Ta3SbO10 (Amm2)

This crystal was built from Ta3NbO10 (Amm2; itself made from Ta2O5 by substitution) by replacing Nb by Sb.

Method
PBE: plane-wave DFT (VASP), gave the structure
PBEsol0: hybrid DFT (VASP), at the PBE geometry
PET-OMat-S: machine-learned potential, relaxed for itself
r2SCAN: meta-GGA DFT (VASP), at the PBE geometry

Computing times, on virtual CPUs of a shared server
Method | k-points | One run
PBE (VASP) | 3×4×4 | 3.8 min on 1 CPU
r2SCAN (VASP) | 3×4×4 | 5.5 min on 2 CPUs
PBEsol0 (VASP) | 2×2×2 | 6.9 min on 2 CPUs
PET-OMat-S | n/a | under 1 s on 1 CPU
One run is the wall time to compute the 14-atom cell from scratch, at fixed geometry with those k-points, plus any analysis of its bands, orbitals and charges, which differs between methods.

Properties
Property | Method and value
Band gap (eV) | PBE gives 2.93, PBEsol0 gives 5.20, r2SCAN gives 3.42
Formation energy (eV/atom) | PBE gives −2.394
Volume per atom (Å³) | PBE gives 17.57, PET-OMat-S gives 17.52
Harmonic-mean electron mass (m_e) | r2SCAN gives 1.108

In PBE the gap is indirect; the valence edge is mainly O p.

Stability
At 0 K, PET-OMat-S finds it unstable against strain.

Structure
The crystal is orthorhombic, Amm2 (No. 38), with a = 7.160 Å, b = 7.191 Å, c = 9.552 Å. Its sites are O 2a (0, 0, 0.998), 4d (0, 0.222, 0.304), 4c (0.279, 0, 0.194), 4c (0.221, 0, 0.693), 2b (1/2, 0, 0.500), 4e (1/2, 0.277, 0.310); Sb 2b (1/2, 0, 0.702); Ta 2a (0, 0, 0.799), 2a (0, 0, 0.200), 2b (1/2, 0, 0.300). Ta has 5 O at 1.88 to 2.00 Å; Sb has 5 O at 1.91 to 2.00 Å.